Tetragonal Sr2HfTiO6 from first principles

Sr2HfTiO6 was built from Sr2ZrTiO6 (I4/m; itself made from SrTiO3 by substitution) by replacing Zr by Hf, then rearranging the Ti and Hf atoms into a pattern of space group P4/mcc.

Structure relaxed by PBEsol in the program VASP. Also run on that structure: the hybrid HSEsol (VASP) and rSCAN (VASP). Relaxed separately: the machine-learned potential SevenNet-0.

Computing times, on virtual CPUs of a shared server
Method | k-points | One run
PBEsol (VASP) | 4×4×3 | 2.8 min on 2 CPUs
rSCAN (VASP) | 4×4×3 | 4.8 min on 4 CPUs
HSEsol (VASP) | 2×2×2 | 5.8 min on 8 CPUs
SevenNet-0 | n/a | under 1 s on 1 CPU
One run is the wall time to compute the 20-atom cell from scratch, at fixed geometry with those k-points, plus any analysis of its bands, orbitals and charges, which differs between methods.

A machine-learned potential finds that this structure, once disturbed, distorts and gains at least 6 meV per atom.

The crystal is tetragonal, P4/mcc (No. 124), with a = 5.590 Å, c = 8.092 Å. Its sites are O 8m (0.213, 0.300, 0), 2c (1/2, 1/2, 1/4), 2a (0, 0, 1/4); Ti 2d (1/2, 1/2, 0); Hf 2b (0, 0, 0); Sr 4f (0, 1/2, 1/4).

At 0 K, PBEsol finds it unstable, with imaginary vibration at the zone centre (down to 236i cm⁻¹). In PBEsol another ordering, of space group P4/mbm, lies 9 meV/atom lower.

Property | Method and value
Band gap (eV) | PBEsol gives 2.65, HSEsol gives 4.13, rSCAN gives 3.07
Formation energy (eV/atom) | PBEsol gives −3.378, SevenNet-0 gives −3.289
Volume per atom (Å³) | PBEsol gives 12.64, SevenNet-0 gives 13.11
Harmonic-mean electron mass (m_e) | PBEsol gives 0.813

In PBEsol the gap is nearly direct in this ordered cell; the valence edge is mainly O p; the conduction edge is mainly Ti d.